Ba3Sr3O2S4 (Cm)

Ba3Sr3O2S4 was derived from Ba3OS2 (P-3m1) by replacing 50% of the Ba by Sr in an ordered pattern.

How was it computed?
The geometry is from HSE06 (our DFT code, 420 eV cutoff) under symmetry constraints. Single-point runs followed with G0W0@r2SCAN (VASP).

Computing times, on virtual CPUs of a shared AMD EPYC server
Method | k-points | One run
HSE06 (our DFT code) | 4×4×4 | 2.5 min on 2 CPUs
r2SCAN (our DFT code) | 6×6×6 | 4.4 min on 1 CPU
r2SCAN+D3(BJ) (our DFT code) | 6×6×6 | 2 min on 4 CPUs
Hartree-Fock (our DFT code) | 4×4×4 | 3.7 min on 4 CPUs
G0W0@r2SCAN (VASP) | 3×3×3 | not given
One run is the wall time to compute the 12-atom cell from scratch, at fixed geometry with those k-points, plus any analysis of its bands, orbitals and charges, which differs between methods. Semilocal runs correct the energies, forces and stresses of HSE06 (our DFT code) and Hartree-Fock (our DFT code) for a coarse k-mesh, and a single run's time leaves them out.

The G0W0@r2SCAN gap is rough, as its basis and k-mesh aren't fully converged. The formation energy's elemental references include the S8 molecule. The HSE06 k-mesh is coarse, which can put its gap about 0.05 eV off.

What does the calculation predict?
Property | HSE06 | G0W0@r2SCAN
Band gap (eV) | 3.30 | 3.79
Formation energy (eV/atom) | −2.328 | n/a
Volume per atom (Å³) | 26.35 | n/a

In HSE06 the gap is indirect. Hartree-Fock typically makes a semiconductor's gap 5.9 eV too wide. Hartree-Fock in our DFT code disagrees on the band gap, giving 9.55 eV. LDA in the program VASP disagrees on the band gap, giving 2.10 eV.

What is known of its stability?
At 0 K, HSE06 finds no imaginary vibration at the zone centre, though Hartree-Fock in our DFT code finds it unstable, with imaginary vibration at the zone centre (down to 35i cm⁻¹). Its HSE06 energy of mixing from Ba3OS2 and Sr3OS2 in the P-3m1 structure is +18 meV/atom.

Where are the atoms?
The crystal is monoclinic (Cm). Its primitive cell in POSCAR format:
Ba3Sr3O2S4
1.0
0 4.1317 0
7.4032 0 -0.0485
-3.6322 -2.0659 -10.3138
O S Sr Ba
2 4 3 3
Direct
0.754 0.7566 0.5079
0.2426 0.1935 0.4852
0.0908 0.4199 0.1815
0.5892 0.9206 0.1783
0.4163 0.0774 0.8327
0.9037 0.592 0.8074
0.0028 0.0044 0.0057
0.3243 0.698 0.6487
0.1771 0.8421 0.3541
0.498 0.5041 0.996
0.8174 0.1517 0.6348
0.6838 0.3396 0.3677